Y4In2O9 (Cm)

Y4In2O9 was derived from Y2O3 (C2/m) by replacing 33.3% of the Y by In in an ordered pattern.

r2SCAN: meta-GGA DFT (VASP), gave the structure
HSE06: hybrid DFT (VASP), at the r2SCAN geometry
PBEsol: plane-wave DFT (VASP), relaxed for itself

Computing times, on virtual CPUs of a shared Intel Xeon server
Method | k-points | One run
r2SCAN (VASP) | 8×8×3 | not given
r2SCAN (GPAW) | 8×8×3 | 29 min on 8 CPUs
PBEsol (VASP) | 8×8×3 | not given
r2SCAN+rVV10 (VASP) | 8×8×3 | not given
TM (VASP) | 8×8×3 | not given
HSE06 (VASP) | 5×5×2 | not given
One run is the wall time to compute the 15-atom cell from scratch, at fixed geometry with those k-points, plus any analysis of its bands, orbitals and charges, which differs between methods.

A machine-learned potential finds that this structure, once disturbed, distorts and gains at least 6 meV per atom.

The crystal is monoclinic (Cm). Its primitive cell in POSCAR format:
Y4In2O9
1.0
0 -3.4133 0
-6.9903 1.7067 -0.0092
1.5118 0 -8.3766
O In Y
9 2 4
Direct
0.9914 0.9829 0.9792
0.9723 0.9446 0.3309
0.0183 0.0367 0.6415
0.6805 0.3609 0.656
0.2945 0.5891 0.3898
0.6732 0.3465 0.9922
0.3276 0.6551 0.0339
0.635 0.2701 0.293
0.3676 0.7353 0.7086
0.874 0.7479 0.5033
0.204 0.4081 0.1511
0.1351 0.2702 0.4897
0.8102 0.6204 0.8584
0.5402 0.0804 0.8041
0.476 0.952 0.1682

In has 6 O at 2.14 to 2.46 Å.

Property | Method and value
Band gap (eV) | r2SCAN gives 2.79, HSE06 gives 3.74, PBEsol gives 2.22
Formation energy (eV/atom) | r2SCAN gives −3.162, PBEsol gives −2.946
Volume per atom (Å³) | r2SCAN gives 13.33, PBEsol gives 13.13
Harmonic-mean electron mass (m_e) | r2SCAN gives 0.387, PBEsol gives 0.352

In r2SCAN the gap is nearly direct; the valence edge is mainly O p.

At 0 K, the machine-learned potential SevenNet-l3i5 finds a vibration that is very soft or unstable.